Relaxed structures: NiCu3

In NiCu3, one Ni atom in 8 was replaced by Li, Co or Pd. All runs used one cell of 32 atoms, in which the atoms and the lattice relaxed.

NiCu3 (I4/mmm), relaxed in r2SCAN:
{"group": "I4/mmm", "cell": {"a": 3.57, "c": 6.988}, "sites": [["Cu", "2b", 0, 0, 0.5], ["Cu", "4d", 0, 0.5, 0.25], ["Ni", "2a", 0, 0, 0]]}

NiCu3 (I4/mmm), relaxed in HSE06:
{"group": "I4/mmm", "cell": {"a": 3.614, "c": 7.045}, "sites": [["Cu", "2b", 0, 0, 0.5], ["Cu", "4d", 0, 0.5, 0.25], ["Ni", "2a", 0, 0, 0]]}

NiCu3 (I4/mmm), relaxed in HSEsol:
{"group": "I4/mmm", "cell": {"a": 3.565, "c": 6.956}, "sites": [["Cu", "2b", 0, 0, 0.5], ["Cu", "4d", 0, 0.5, 0.25], ["Ni", "2a", 0, 0, 0]]}

Li substituting for Ni in NiCu3 (I4/mmm), 1 in 8, relaxed in r2SCAN:
{"group": "I4/mmm", "cell": {"a": 7.134, "c": 14.046}, "sites": [["Cu", "4d", 0, 0.5, 0.25], ["Cu", "4e", 0, 0, 0.2487], ["Cu", "8h", 0.2483, 0.2483, 0.5], ["Cu", "16n", 0, 0.2495, 0.3747], ["Cu", "16n", 0, 0.2521, 0.1255], ["Li", "2a", 0, 0, 0], ["Ni", "2b", 0, 0, 0.5], ["Ni", "4c", 0, 0.5, 0], ["Ni", "8f", 0.25, 0.25, 0.25]]}

Li substituting for Ni in NiCu3 (I4/mmm), 1 in 8, relaxed in PBEsol:
{"group": "I4/mmm", "cell": {"a": 7.105, "c": 14.021}, "sites": [["Cu", "4d", 0, 0.5, 0.25], ["Cu", "4e", 0, 0, 0.2488], ["Cu", "8h", 0.2485, 0.2485, 0.5], ["Cu", "16n", 0, 0.2495, 0.3747], ["Cu", "16n", 0, 0.2519, 0.1255], ["Li", "2a", 0, 0, 0], ["Ni", "2b", 0, 0, 0.5], ["Ni", "4c", 0, 0.5, 0], ["Ni", "8f", 0.25, 0.25, 0.25]]}

Co substituting for Ni in NiCu3 (I4/mmm), 1 in 8, spin-polarized, relaxed in r2SCAN:
{"group": "I4/mmm", "cell": {"a": 7.15, "c": 14.0}, "sites": [["Co", "2a", 0, 0, 0], ["Cu", "4d", 0, 0.5, 0.25], ["Cu", "4e", 0, 0, 0.2496], ["Cu", "8h", 0.2489, 0.2489, 0.5], ["Cu", "16n", 0, 0.2496, 0.3747], ["Cu", "16n", 0, 0.2515, 0.1255], ["Ni", "2b", 0, 0, 0.5], ["Ni", "4c", 0, 0.5, 0], ["Ni", "8f", 0.25, 0.25, 0.25]]}

Co substituting for Ni in NiCu3 (I4/mmm), 1 in 8, spin-polarized, relaxed in PBEsol:
{"group": "I4/mmm", "cell": {"a": 7.112, "c": 13.966}, "sites": [["Co", "2a", 0, 0, 0], ["Cu", "4d", 0, 0.5, 0.25], ["Cu", "4e", 0, 0, 0.2501], ["Cu", "8h", 0.2499, 0.2499, 0], ["Cu", "16n", 0, 0.2498, 0.375], ["Cu", "16n", 0, 0.25, 0.1252], ["Ni", "2b", 0, 0, 0.5], ["Ni", "4c", 0, 0.5, 0], ["Ni", "8f", 0.25, 0.25, 0.25]]}

Pd substituting for Ni in NiCu3 (I4/mmm), 1 in 8, relaxed in r2SCAN:
{"group": "I4/mmm", "cell": {"a": 7.178, "c": 14.029}, "sites": [["Cu", "4d", 0, 0.5, 0.25], ["Cu", "4e", 0, 0, 0.2489], ["Cu", "8h", 0.2452, 0.2452, 0.5], ["Cu", "16n", 0, 0.2488, 0.3742], ["Cu", "16n", 0, 0.2555, 0.1271], ["Ni", "2b", 0, 0, 0.5], ["Ni", "4c", 0, 0.5, 0], ["Ni", "8f", 0.25, 0.25, 0.25], ["Pd", "2a", 0, 0, 0]]}

Pd substituting for Ni in NiCu3 (I4/mmm), 1 in 8, relaxed in PBEsol:
{"group": "I4/mmm", "cell": {"a": 7.147, "c": 14.01}, "sites": [["Cu", "4d", 0, 0.5, 0.25], ["Cu", "4e", 0, 0, 0.2489], ["Cu", "8h", 0.2454, 0.2454, 0.5], ["Cu", "16n", 0, 0.2489, 0.3743], ["Cu", "16n", 0, 0.2552, 0.127], ["Ni", "2b", 0, 0, 0.5], ["Ni", "4c", 0, 0.5, 0], ["Ni", "8f", 0.25, 0.25, 0.25], ["Pd", "2a", 0, 0, 0]]}

Pd substituting for Ni in NiCu3 (I4/mmm), 1 in 8, relaxed in HSE06:
{"group": "I4/mmm", "cell": {"a": 7.269, "c": 14.14}, "sites": [["Cu", "4d", 0, 0.5, 0.25], ["Cu", "4e", 0, 0, 0.2489], ["Cu", "8h", 0.2455, 0.2455, 0.5], ["Cu", "16n", 0, 0.2488, 0.3742], ["Cu", "16n", 0, 0.2553, 0.127], ["Ni", "2b", 0, 0, 0.5], ["Ni", "4c", 0, 0.5, 0], ["Ni", "8f", 0.25, 0.25, 0.25], ["Pd", "2a", 0, 0, 0]]}

Pd substituting for Ni in NiCu3 (I4/mmm), 1 in 8, relaxed in HSEsol:
{"group": "I4/mmm", "cell": {"a": 7.17, "c": 13.962}, "sites": [["Cu", "4d", 0, 0.5, 0.25], ["Cu", "4e", 0, 0, 0.2488], ["Cu", "8h", 0.2454, 0.2454, 0.5], ["Cu", "16n", 0, 0.2488, 0.3742], ["Cu", "16n", 0, 0.2554, 0.127], ["Ni", "2b", 0, 0, 0.5], ["Ni", "4c", 0, 0.5, 0], ["Ni", "8f", 0.25, 0.25, 0.25], ["Pd", "2a", 0, 0, 0]]}
